Relaxed structures: ScAlN2

In ScAlN2, one N atom in 14 was replaced by C, O or Se. All runs used one cell of 28 atoms, in which the atoms and the lattice relaxed.

C substituting for N in ScAlN2 (R-3m), 1 in 14, relaxed in PBE (VASP):
{"group": "R3", "cell": {"a": 8.131, "c": 14.812}, "sites": [["Al", "3a", 0, 0, 0.3568], ["Al", "9b", 0.0494, 0.2432, 0.0247], ["Al", "9b", 0.1435, 0.7137, 0.3574], ["C", "3a", 0, 0, 0.0992], ["N", "3a", 0, 0, 0.6136], ["N", "9b", 0.0448, 0.2347, 0.7672], ["N", "9b", 0.0475, 0.2383, 0.2808], ["N", "9b", 0.1413, 0.7149, 0.6133], ["N", "9b", 0.1436, 0.7119, 0.1005], ["Sc", "3a", 0, 0, 0.8584], ["Sc", "9b", 0.0477, 0.238, 0.5237], ["Sc", "9b", 0.1422, 0.7137, 0.8565]]}

O substituting for N in ScAlN2 (R-3m), 1 in 14, relaxed in PBE (VASP):
{"group": "R3", "cell": {"a": 8.063, "c": 14.874}, "sites": [["Al", "3a", 0, 0, 0.7859], ["Al", "9b", 0.0455, 0.8086, 0.4521], ["Al", "9b", 0.1354, 0.4202, 0.7883], ["N", "3a", 0, 0, 0.5282], ["N", "9b", 0.0465, 0.8108, 0.1936], ["N", "9b", 0.0498, 0.8091, 0.7097], ["N", "9b", 0.1418, 0.426, 0.0431], ["N", "9b", 0.1442, 0.4295, 0.529], ["O", "3a", 0, 0, 0.042], ["Sc", "3a", 0, 0, 0.2858], ["Sc", "9b", 0.0482, 0.8059, 0.9507], ["Sc", "9b", 0.1428, 0.4297, 0.2862]]}

Se substituting for N in ScAlN2 (R-3m), 1 in 14, relaxed in PBE (VASP):
{"group": "R3", "cell": {"a": 8.251, "c": 15.156}, "sites": [["Al", "3a", 0, 0, 0.7855], ["Al", "9b", 0.0352, 0.8066, 0.4509], ["Al", "9b", 0.1004, 0.3913, 0.7879], ["N", "3a", 0, 0, 0.5288], ["N", "9b", 0.0477, 0.811, 0.7112], ["N", "9b", 0.0623, 0.8128, 0.1979], ["N", "9b", 0.1439, 0.435, 0.0425], ["N", "9b", 0.1487, 0.4297, 0.5296], ["Sc", "3a", 0, 0, 0.2821], ["Sc", "9b", 0.0483, 0.7926, 0.9433], ["Sc", "9b", 0.1436, 0.4331, 0.288], ["Se", "3a", 0, 0, 0.0502]]}
